Relaxed structures: YSi2TaO8

One point defect at a time was put into YSi2TaO8: O vacancy (site 1 of 2); Si vacancy (site 1 of 2); Ta-on-Si antisite (site 2 of 2). The perfect cell has 36 atoms. Its lattice was held, and the atoms relaxed.

A neutral O vacancy (site 1 of 2) in YSi2TaO8 (I-4m2), 36-atom cell, relaxed in PBEsol:
35
Lattice="-6.6648 0 0 0 -6.6648 0 3.3324 -3.3324 8.9007" pbc="T T T"
Y 0 -6.66 -0.001
O -4.484 -6.611 0.32
O -2.18 -6.611 0.32
O -4.637 -3.341 0.994
O -2.028 -3.341 0.994
Si -3.332 -6.64 1.475
Ta 0 -3.323 1.481
O 0 -5.349 1.981
O 0 -1.28 1.951
O -3.332 -5.495 2.628
O -3.332 -1.143 2.607
Y -3.332 -3.316 2.939
Si 0 -6.658 2.971
O -1.163 -3.281 3.336
O 1.163 -3.281 3.336
O -1.299 -6.677 3.98
O 1.299 -6.677 3.98
Ta -3.332 -6.664 4.449
Si 0 -3.294 4.473
O -3.332 -4.641 4.922
O -3.332 -2.032 4.929
O 0 -4.503 5.565
O 0 -2.182 5.694
Y 0 -6.661 5.945
Si -3.332 -3.34 5.926
O -2.17 -6.668 6.285
O 2.17 -6.668 6.285
O -2.033 -3.351 6.936
O 2.033 -3.351 6.936
Si -3.332 -6.665 7.424
Ta 0 -3.44 7.419
O 0 -5.357 7.901
O -3.332 -7.827 8.557
O -3.332 -5.5 8.557
Si 0 -6.821 8.823

A neutral Si vacancy (site 1 of 2) in YSi2TaO8 (I-4m2), 36-atom cell, relaxed in PBEsol:
{"group": "C2", "cell": {"a": 9.425, "b": 9.425, "c": 10.071, "beta": 117.9}, "sites": [["O", "4c", 0.0121, 0.5754, 0.2126], ["O", "4c", 0.0141, 0.0061, 0.7024], ["O", "4c", 0.0172, 0.3724, 0.6358], ["O", "4c", 0.0259, 0.2626, 0.8739], ["O", "4c", 0.1266, 0.4792, 0.6401], ["O", "4c", 0.1267, 0.7638, 0.4461], ["O", "4c", 0.1467, 0.8279, 0.9545], ["O", "4c", 0.1554, 0.0728, 0.1094], ["O", "4c", 0.1797, 0.5031, 0.0469], ["O", "4c", 0.1809, 0.0722, 0.553], ["O", "4c", 0.1881, 0.8309, 0.6984], ["O", "4c", 0.2033, 0.7664, 0.2135], ["Si", "2a", 0, 0.1705, 0], ["Si", "4c", 0.1659, 0.6701, 0.3279], ["Si", "4c", 0.1674, 0.918, 0.828], ["Ta", "2b", 0, 0.919, 0.5], ["Ta", "4c", 0.1679, 0.4185, 0.8464], ["Y", "2a", 0, 0.6722, 0], ["Y", "4c", 0.1901, 0.1472, 0.3387]]}

A neutral Ta-on-Si antisite (site 2 of 2) in YSi2TaO8 (I-4m2), 36-atom cell, spin-polarized, relaxed in PBEsol:
{"group": "I-4", "cell": {"a": 6.665, "c": 17.801}, "sites": [["O", "8g", 0, 0.1758, 0.9386], ["O", "8g", 0.0013, 0.3042, 0.4722], ["O", "8g", 0.0015, 0.3058, 0.139], ["O", "8g", 0.0026, 0.176, 0.6037], ["O", "8g", 0.0046, 0.1742, 0.2689], ["O", "8g", 0.0055, 0.2898, 0.8146], ["Si", "2a", 0, 0, 0], ["Si", "4e", 0, 0, 0.3327], ["Si", "4f", 0, 0.5, 0.0842], ["Ta", "2b", 0, 0, 0.5], ["Ta", "2d", 0, 0.5, 0.75], ["Ta", "4e", 0, 0, 0.1612], ["Y", "2c", 0, 0.5, 0.25], ["Y", "4f", 0, 0.5, 0.5774]]}
